Relaxed structures: Na2AlBC2

In Na2AlBC2 at 2 GPa, every Na atom was replaced by Ag or In. Each began in the structure of Na2AlBC2, and the atoms and the lattice relaxed at 2 GPa within its symmetry.

Ag2AlBC2 (P-6m2), at 2 GPa, relaxed in PBEsol (Quantum ESPRESSO):
{"group": "P-6m2", "cell": {"a": 3.1, "c": 8.437}, "sites": [["Ag", "2i", "2/3", "1/3", 0.2401], ["Al", "1d", "1/3", "2/3", 0.5], ["B", "1a", 0, 0, 0], ["C", "1b", 0, 0, 0.5], ["C", "1c", "1/3", "2/3", 0]]}

In2AlBC2 (P-6m2), at 2 GPa, relaxed in PBEsol (Quantum ESPRESSO):
{"group": "P-6m2", "cell": {"a": 3.135, "c": 9.774}, "sites": [["Al", "1d", "1/3", "2/3", 0.5], ["B", "1a", 0, 0, 0], ["C", "1b", 0, 0, 0.5], ["C", "1c", "1/3", "2/3", 0], ["In", "2i", "2/3", "1/3", 0.242]]}
